Relaxed structures: K2ClBr

Biaxial strain was applied to K2ClBr in the (0001) plane. Positive strain is tensile. Indices refer to the conventional cell of the ordered crystal (R-3m). On the cubic axes of the simpler crystal in which Cl and Br aren't told apart, (0001) is of the type {111}. The atoms and the rest of the lattice relaxed, so that the only stress is the imposed one.

K2ClBr (R-3m), relaxed in r2SCAN+D3(BJ) (VASP):
{"group": "R-3m", "cell": {"a": 4.517, "c": 22.155}, "sites": [["Br", "3a", 0, 0, 0], ["Cl", "3b", 0, 0, 0.5], ["K", "6c", 0, 0, 0.2459]]}

K2ClBr (R-3m), relaxed in AM05 (SIESTA):
{"group": "R-3m", "cell": {"a": 4.594, "c": 22.568}, "sites": [["Br", "3b", 0, 0, 0.5], ["Cl", "3a", 0, 0, 0], ["K", "6c", 0, 0, 0.2538]]}

K2ClBr (R-3m), -0.5% biaxial strain in the (0001) plane, relaxed in r2SCAN (VASP):
{"group": "R-3m", "cell": {"a": 4.534, "c": 22.476}, "sites": [["Br", "3a", 0, 0, 0], ["Cl", "3b", 0, 0, 0.5], ["K", "6c", 0, 0, 0.246]]}

K2ClBr (R-3m), -0.5% biaxial strain in the (0001) plane, relaxed in PBEsol (VASP):
{"group": "R-3m", "cell": {"a": 4.499, "c": 22.332}, "sites": [["Br", "3b", 0, 0, 0.5], ["Cl", "3a", 0, 0, 0], ["K", "6c", 0, 0, 0.254]]}

K2ClBr (R-3m), -0.5% biaxial strain in the (0001) plane, relaxed in r2SCAN+D3(BJ) (VASP):
{"group": "R-3m", "cell": {"a": 4.494, "c": 22.286}, "sites": [["Br", "3b", 0, 0, 0.5], ["Cl", "3a", 0, 0, 0], ["K", "6c", 0, 0, 0.2541]]}

K2ClBr (R-3m), -0.5% biaxial strain in the (0001) plane, relaxed in AM05 (SIESTA):
{"group": "R-3m", "cell": {"a": 4.571, "c": 22.672}, "sites": [["Br", "3a", 0, 0, 0], ["Cl", "3b", 0, 0, 0.5], ["K", "6c", 0, 0, 0.2462]]}

K2ClBr (R-3m), +0.5% biaxial strain in the (0001) plane, relaxed in r2SCAN (VASP):
{"group": "R-3m", "cell": {"a": 4.58, "c": 22.234}, "sites": [["Br", "3b", 0, 0, 0.5], ["Cl", "3a", 0, 0, 0], ["K", "6c", 0, 0, 0.254]]}

K2ClBr (R-3m), +0.5% biaxial strain in the (0001) plane, relaxed in PBEsol (VASP):
{"group": "R-3m", "cell": {"a": 4.544, "c": 22.095}, "sites": [["Br", "3a", 0, 0, 0], ["Cl", "3b", 0, 0, 0.5], ["K", "6c", 0, 0, 0.246]]}

K2ClBr (R-3m), +0.5% biaxial strain in the (0001) plane, relaxed in r2SCAN+D3(BJ) (VASP):
{"group": "R-3m", "cell": {"a": 4.539, "c": 22.026}, "sites": [["Br", "3b", 0, 0, 0.5], ["Cl", "3a", 0, 0, 0], ["K", "6c", 0, 0, 0.2541]]}

K2ClBr (R-3m), +0.5% biaxial strain in the (0001) plane, relaxed in AM05 (SIESTA):
{"group": "C2/m", "cell": {"a": 7.996, "b": 4.617, "c": 7.948, "beta": 109.6}, "sites": [["Br", "2c", 0, 0, 0.5], ["Cl", "2b", 0, 0.5, 0], ["K", "4i", 0.2462, 0, 0.2387]]}

K2ClBr (R-3m), +1% biaxial strain in the (0001) plane, relaxed in r2SCAN (VASP):
{"group": "R-3m", "cell": {"a": 4.602, "c": 22.113}, "sites": [["Br", "3a", 0, 0, 0], ["Cl", "3b", 0, 0, 0.5], ["K", "6c", 0, 0, 0.2459]]}

K2ClBr (R-3m), +1% biaxial strain in the (0001) plane, relaxed in PBEsol (VASP):
{"group": "R-3m", "cell": {"a": 4.567, "c": 21.975}, "sites": [["Br", "3b", 0, 0, 0.5], ["Cl", "3a", 0, 0, 0], ["K", "6c", 0, 0, 0.254]]}

K2ClBr (R-3m), +1% biaxial strain in the (0001) plane, relaxed in LDA (GPAW):
{"group": "R-3m", "cell": {"a": 4.434, "c": 21.29}, "sites": [["Br", "3a", 0, 0, 0], ["Cl", "3b", 0, 0, 0.5], ["K", "6c", 0, 0, 0.2457]]}

K2ClBr (R-3m), +1% biaxial strain in the (0001) plane, relaxed in r2SCAN+D3(BJ) (VASP):
{"group": "R-3m", "cell": {"a": 4.562, "c": 21.897}, "sites": [["Br", "3a", 0, 0, 0], ["Cl", "3b", 0, 0, 0.5], ["K", "6c", 0, 0, 0.2458]]}

K2ClBr (R-3m), +1% biaxial strain in the (0001) plane, relaxed in AM05 (SIESTA):
{"group": "R-3m", "cell": {"a": 4.64, "c": 22.356}, "sites": [["Br", "3b", 0, 0, 0.5], ["Cl", "3a", 0, 0, 0], ["K", "6c", 0, 0, 0.2538]]}

K2ClBr (R-3m), +1% biaxial strain in the (0001) plane, other dimensions held, relaxed in r2SCAN (VASP):
{"group": "R-3m", "cell": {"a": 4.602, "c": 22.355}, "sites": [["Br", "3a", 0, 0, 0], ["Cl", "3b", 0, 0, 0.5], ["K", "6c", 0, 0, 0.246]]}

K2ClBr (R-3m), +1% biaxial strain in the (0001) plane, other dimensions held, relaxed in PBEsol (VASP):
{"group": "R-3m", "cell": {"a": 4.567, "c": 22.211}, "sites": [["Br", "3b", 0, 0, 0.5], ["Cl", "3a", 0, 0, 0], ["K", "6c", 0, 0, 0.2539]]}

K2ClBr (R-3m), +1% biaxial strain in the (0001) plane, other dimensions held, relaxed in r2SCAN+D3(BJ) (VASP):
{"group": "R-3m", "cell": {"a": 4.562, "c": 22.156}, "sites": [["Br", "3a", 0, 0, 0], ["Cl", "3b", 0, 0, 0.5], ["K", "6c", 0, 0, 0.2459]]}

K2ClBr (R-3m), +1% biaxial strain in the (0001) plane, other dimensions held, relaxed in AM05 (SIESTA):
{"group": "R-3m", "cell": {"a": 4.64, "c": 22.567}, "sites": [["Br", "3a", 0, 0, 0], ["Cl", "3b", 0, 0, 0.5], ["K", "6c", 0, 0, 0.2463]]}
